Relaxed structures: Ag3In

Superlattices of Ag3In and Ag3Sn were built with (110) interfaces. Each has n planes of In and then n of Sn, and n was varied. Each stands free: its atoms and lattice relaxed, so the two kinds of layer share one in-plane lattice. The two pure crystals are given unstrained, in the same structure.

Ag6InSn (Cmmm), 1 + 1 superlattice, relaxed in PBEsol (VASP):
{"group": "Cmmm", "cell": {"a": 5.9, "b": 8.257, "c": 5.891}, "sites": [["Ag", "2a", 0, 0, 0], ["Ag", "2c", 0, 0.5, 0.5], ["Ag", "8m", 0.25, 0.25, 0.2518], ["In", "2d", 0, 0, 0.5], ["Sn", "2b", 0, 0.5, 0]]}

Ag6InSn (Cmme), 2 + 2 superlattice, relaxed in PBEsol (VASP):
{"group": "Cmme", "cell": {"a": 5.893, "b": 8.288, "c": 11.766}, "sites": [["Ag", "4a", 0.25, 0, 0], ["Ag", "4b", 0.25, 0, 0.5], ["Ag", "4g", 0, 0.25, 0.3765], ["Ag", "4g", 0, 0.25, 0.873], ["Ag", "8l", 0.25, 0, 0.252], ["In", "4g", 0, 0.25, 0.6236], ["Sn", "4g", 0, 0.25, 0.1259]]}

Ag3Sn (I4/mmm), relaxed in r2SCAN (VASP):
{"group": "I4/mmm", "cell": {"a": 4.239, "c": 8.407}, "sites": [["Ag", "2a", 0, 0, 0], ["Ag", "4d", 0, 0.5, 0.25], ["Sn", "2b", 0, 0, 0.5]]}
